Relaxed structures: Sc3Ru2NiSn3

Films of Sc3Ru2NiSn3 with (10-10) faces were cut to different thicknesses. Each has the bulk's composition, and bare surfaces. Indices refer to the conventional cell of the ordered crystal (P-62m). The in-plane lattice was held at the bulk's, and all atoms relaxed.

Sc3Ru2NiSn3 (P-62m), relaxed in PBEsol:
{"group": "P-62m", "cell": {"a": 7.393, "c": 3.373}, "sites": [["Ni", "1a", 0, 0, 0], ["Ru", "2d", "1/3", "2/3", 0.5], ["Sc", "3f", 0, 0.3961, 0], ["Sn", "3g", 0, 0.7328, 0.5]]}

The (10-10) surface of Sc3Ru2NiSn3 (P-62m), 6.4 Å film, relaxed in r2SCAN:
9
Lattice="3.4122 0 0 0 7.4336 0 0 0 18.0698" pbc="T T F"
Sc 0 1.992 6.593
Ru 1.706 0.081 7.024
Sn 1.706 4.739 7.121
Sn 1.706 1.849 9.035
Ni 0 3.801 9.035
Sc 0 6.744 9.035
Sn 1.706 4.739 10.949
Ru 1.706 0.081 11.046
Sc 0 1.992 11.477

The (10-10) surface of Sc3Ru2NiSn3 (P-62m), 6.4 Å film, relaxed in PBEsol:
9
Lattice="3.3726 0 0 0 7.3931 0 0 0 18.0698" pbc="T T F"
Sc 0 1.961 6.593
Ru 1.686 0.075 7.05
Sn 1.686 4.715 7.107
Sn 1.686 1.859 9.035
Ni 0 3.809 9.035
Sc 0 6.707 9.035
Ru 1.686 0.075 11.02
Sn 1.686 4.715 10.963
Sc 0 1.961 11.477

The (10-10) surface of Sc3Ru2NiSn3 (P-62m), 12.8 Å film, relaxed in r2SCAN:
18
Lattice="3.4122 0 0 0 7.4336 0 0 0 24.4735" pbc="T T F"
Sc 0 1.983 6.626
Ru 1.706 0.054 7.045
Sn 1.706 4.691 7.003
Ni 0 3.755 8.962
Sc 0 6.685 8.97
Sn 1.706 1.782 9.086
Sn 1.706 4.752 10.673
Ru 1.706 0.037 11.22
Sc 0 2.279 11.601
Sc 0 5.996 12.873
Ru 1.706 3.754 13.254
Sn 1.706 1.035 13.8
Sn 1.706 5.499 15.387
Ni 0 0.039 15.511
Sc 0 2.968 15.504
Ru 1.706 3.77 17.428
Sn 1.706 0.975 17.47
Sc 0 5.699 17.847

The (10-10) surface of Sc3Ru2NiSn3 (P-62m), 12.8 Å film, relaxed in PBEsol:
18
Lattice="3.3726 0 0 0 7.3931 0 0 0 24.4735" pbc="T T F"
Sc 0 1.951 6.652
Sn 1.686 4.678 7.025
Ru 1.686 0.05 7.083
Ni 0 3.746 8.961
Sc 0 6.653 9.007
Sn 1.686 1.779 9.111
Sn 1.686 4.72 10.687
Ru 1.686 0.034 11.218
Sc 0 2.265 11.613
Sc 0 5.961 12.86
Ru 1.686 3.73 13.255
Sn 1.686 1.023 13.787
Sn 1.686 5.476 15.362
Ni 0 0.05 15.513
Sc 0 2.957 15.467
Sn 1.686 0.982 17.449
Ru 1.686 3.747 17.391
Sc 0 5.647 17.822

The (10-10) surface of Sc3Ru2NiSn3 (P-62m), 19.2 Å film, relaxed in r2SCAN:
27
Lattice="3.4122 0 0 0 7.4336 0 0 0 30.8772" pbc="T T F"
Sc 0 1.959 6.606
Ru 1.706 0.034 7.017
Sn 1.706 4.666 6.996
Ni 0 3.735 8.955
Sc 0 6.659 8.952
Sn 1.706 1.756 9.065
Sn 1.706 4.734 10.669
Ru 1.706 0.014 11.187
Sc 0 2.275 11.57
Sc 0 5.996 12.878
Ru 1.706 3.763 13.277
Sn 1.706 1.034 13.737
Ni 0 0.033 15.439
Sc 0 2.995 15.439
Sn 1.706 5.493 15.439
Sn 1.706 1.034 17.14
Ru 1.706 3.763 17.601
Sc 0 5.996 18
Sc 0 2.275 19.307
Ru 1.706 0.014 19.69
Sn 1.706 4.734 20.208
Sn 1.706 1.756 21.812
Ni 0 3.735 21.922
Sc 0 6.659 21.925
Ru 1.706 0.034 23.861
Sn 1.706 4.666 23.881
Sc 0 1.959 24.271

The (10-10) surface of Sc3Ru2NiSn3 (P-62m), 19.2 Å film, relaxed in PBEsol:
27
Lattice="3.3726 0 0 0 7.3931 0 0 0 30.8772" pbc="T T F"
Sc 0 1.932 6.651
Sn 1.686 4.656 7.037
Ru 1.686 0.032 7.075
Ni 0 3.728 8.975
Sc 0 6.629 9.006
Sn 1.686 1.757 9.108
Sn 1.686 4.707 10.702
Ru 1.686 0.014 11.206
Sc 0 2.263 11.599
Sc 0 5.957 12.889
Ru 1.686 3.735 13.291
Sn 1.686 1.024 13.742
Ni 0 0.028 15.439
Sc 0 2.974 15.439
Sn 1.686 5.453 15.439
Sn 1.686 1.024 17.135
Ru 1.686 3.735 17.586
Sc 0 5.957 17.988
Sc 0 2.263 19.278
Ru 1.686 0.014 19.672
Sn 1.686 4.707 20.175
Sn 1.686 1.757 21.769
Ni 0 3.728 21.902
Sc 0 6.629 21.872
Ru 1.686 0.032 23.802
Sn 1.686 4.656 23.84
Sc 0 1.932 24.226
